Relaxed structures: CsRbPdSi2

In CsRbPdSi2, every Rb atom was replaced by Na or K. Each began in the structure of CsRbPdSi2, and the atoms and the lattice relaxed within its symmetry.

CsRbPdSi2 (P3m1), relaxed in LDA (VASP):
{"group": "P3m1", "cell": {"a": 5.857, "c": 6.638}, "sites": [["Cs", "1a", 0, 0, 0.8263], ["Pd", "1c", "2/3", "1/3", 0.8236], ["Rb", "1b", "1/3", "2/3", 0.3274], ["Si", "1c", "2/3", "1/3", 0.1648], ["Si", "1c", "2/3", "1/3", 0.4827]]}

CsRbPdSi2 (P3m1), relaxed in r2SCAN (our DFT code):
{"group": "P3m1", "cell": {"a": 6.102, "c": 6.689}, "sites": [["Cs", "1a", 0, 0, 0.8254], ["Pd", "1c", "2/3", "1/3", 0.8246], ["Rb", "1b", "1/3", "2/3", 0.3256], ["Si", "1c", "2/3", "1/3", 0.1667], ["Si", "1c", "2/3", "1/3", 0.4825]]}

CsRbPdSi2 (P3m1), relaxed in HSE12 (VASP):
{"group": "P3m1", "cell": {"a": 6.138, "c": 6.689}, "sites": [["Cs", "1a", 0, 0, 0.8239], ["Pd", "1c", "2/3", "1/3", 0.8256], ["Rb", "1b", "1/3", "2/3", 0.3242], ["Si", "1c", "2/3", "1/3", 0.1689], ["Si", "1c", "2/3", "1/3", 0.4822]]}

CsRbPdSi2 (P3m1), relaxed in HSE06 (VASP):
{"group": "P3m1", "cell": {"a": 6.143, "c": 6.696}, "sites": [["Cs", "1a", 0, 0, 0.8244], ["Pd", "1c", "2/3", "1/3", 0.8253], ["Rb", "1b", "1/3", "2/3", 0.3246], ["Si", "1c", "2/3", "1/3", 0.1683], ["Si", "1c", "2/3", "1/3", 0.4823]]}

CsRbPdSi2 (P3m1), relaxed in vdW-DF-C09 (SIESTA):
{"group": "P3m1", "cell": {"a": 5.895, "c": 6.765}, "sites": [["Cs", "1a", 0, 0, 0.8277], ["Pd", "1c", "2/3", "1/3", 0.8227], ["Rb", "1b", "1/3", "2/3", 0.3288], ["Si", "1c", "2/3", "1/3", 0.1645], ["Si", "1c", "2/3", "1/3", 0.4812]]}

CsNaPdSi2 (P-6m2), relaxed in LDA (VASP):
{"group": "P-6m2", "cell": {"a": 5.427, "c": 6.67}, "sites": [["Cs", "1f", "2/3", "1/3", 0.5], ["Na", "1a", 0, 0, 0], ["Pd", "1d", "1/3", "2/3", 0.5], ["Si", "2h", "1/3", "2/3", 0.1579]]}

CsNaPdSi2 (P-6m2), relaxed in r2SCAN (our DFT code):
{"group": "P-6m2", "cell": {"a": 5.637, "c": 6.718}, "sites": [["Cs", "1f", "2/3", "1/3", 0.5], ["Na", "1a", 0, 0, 0], ["Pd", "1d", "1/3", "2/3", 0.5], ["Si", "2h", "1/3", "2/3", 0.157]]}

CsNaPdSi2 (P-6m2), relaxed in HSE12 (VASP):
{"group": "P-6m2", "cell": {"a": 5.664, "c": 6.714}, "sites": [["Cs", "1f", "2/3", "1/3", 0.5], ["Na", "1a", 0, 0, 0], ["Pd", "1d", "1/3", "2/3", 0.5], ["Si", "2h", "1/3", "2/3", 0.1559]]}

CsNaPdSi2 (P-6m2), relaxed in HSE06 (VASP):
{"group": "P-6m2", "cell": {"a": 5.672, "c": 6.721}, "sites": [["Cs", "1f", "2/3", "1/3", 0.5], ["Na", "1a", 0, 0, 0], ["Pd", "1d", "1/3", "2/3", 0.5], ["Si", "2h", "1/3", "2/3", 0.1562]]}

CsKPdSi2 (P-6m2), relaxed in PBEsol (our DFT code):
{"group": "P-6m2", "cell": {"a": 5.853, "c": 6.68}, "sites": [["Cs", "1f", "2/3", "1/3", 0.5], ["K", "1a", 0, 0, 0], ["Pd", "1d", "1/3", "2/3", 0.5], ["Si", "2h", "1/3", "2/3", 0.1585]]}

CsKPdSi2 (P-6m2), relaxed in LDA (VASP):
{"group": "P-6m2", "cell": {"a": 5.717, "c": 6.647}, "sites": [["Cs", "1f", "2/3", "1/3", 0.5], ["K", "1a", 0, 0, 0], ["Pd", "1d", "1/3", "2/3", 0.5], ["Si", "2h", "1/3", "2/3", 0.1585]]}

CsKPdSi2 (P-6m2), relaxed in r2SCAN (our DFT code):
{"group": "P-6m2", "cell": {"a": 5.951, "c": 6.696}, "sites": [["Cs", "1f", "2/3", "1/3", 0.5], ["K", "1a", 0, 0, 0], ["Pd", "1d", "1/3", "2/3", 0.5], ["Si", "2h", "1/3", "2/3", 0.1576]]}

CsKPdSi2 (P-6m2), relaxed in HSE12 (VASP):
{"group": "P-6m2", "cell": {"a": 5.99, "c": 6.695}, "sites": [["Cs", "1f", "2/3", "1/3", 0.5], ["K", "1a", 0, 0, 0], ["Pd", "1d", "1/3", "2/3", 0.5], ["Si", "2h", "1/3", "2/3", 0.1564]]}

CsKPdSi2 (P-6m2), relaxed in vdW-DF-C09 (SIESTA):
{"group": "P-6m2", "cell": {"a": 5.754, "c": 6.774}, "sites": [["Cs", "1f", "2/3", "1/3", 0.5], ["K", "1a", 0, 0, 0], ["Pd", "1d", "1/3", "2/3", 0.5], ["Si", "2h", "1/3", "2/3", 0.158]]}

CsKPdSi2 (P3m1), held on the lattice of CsRbPdSi2, relaxed in PBEsol (our DFT code):
{"group": "P3m1", "cell": {"a": 5.993, "c": 6.674}, "sites": [["Cs", "1a", 0, 0, 0.827], ["K", "1b", "1/3", "2/3", 0.3272], ["Pd", "1c", "2/3", "1/3", 0.8235], ["Si", "1c", "2/3", "1/3", 0.1647], ["Si", "1c", "2/3", "1/3", 0.4824]]}

CsKPdSi2 (P3m1), held on the lattice of CsRbPdSi2, relaxed in LDA (VASP):
{"group": "P3m1", "cell": {"a": 5.859, "c": 6.638}, "sites": [["Cs", "1a", 0, 0, 0.8252], ["K", "1b", "1/3", "2/3", 0.3251], ["Pd", "1c", "2/3", "1/3", 0.8248], ["Si", "1c", "2/3", "1/3", 0.1659], ["Si", "1c", "2/3", "1/3", 0.4838]]}

CsKPdSi2 (P3m1), held on the lattice of CsRbPdSi2, relaxed in r2SCAN (our DFT code):
{"group": "P3m1", "cell": {"a": 6.099, "c": 6.689}, "sites": [["Cs", "1a", 0, 0, 0.8258], ["K", "1b", "1/3", "2/3", 0.326], ["Pd", "1c", "2/3", "1/3", 0.8243], ["Si", "1c", "2/3", "1/3", 0.1664], ["Si", "1c", "2/3", "1/3", 0.4823]]}

CsKPdSi2 (P3m1), held on the lattice of CsRbPdSi2, relaxed in HSE12 (VASP):
{"group": "P3m1", "cell": {"a": 6.136, "c": 6.69}, "sites": [["Cs", "1a", 0, 0, 0.8266], ["K", "1b", "1/3", "2/3", 0.3262], ["Pd", "1c", "2/3", "1/3", 0.824], ["Si", "1c", "2/3", "1/3", 0.1673], ["Si", "1c", "2/3", "1/3", 0.4808]]}

CsKPdSi2 (P3m1), held on the lattice of CsRbPdSi2, relaxed in HSE06 (VASP):
{"group": "P3m1", "cell": {"a": 6.141, "c": 6.697}, "sites": [["Cs", "1a", 0, 0, 0.8265], ["K", "1b", "1/3", "2/3", 0.3261], ["Pd", "1c", "2/3", "1/3", 0.824], ["Si", "1c", "2/3", "1/3", 0.167], ["Si", "1c", "2/3", "1/3", 0.4811]]}
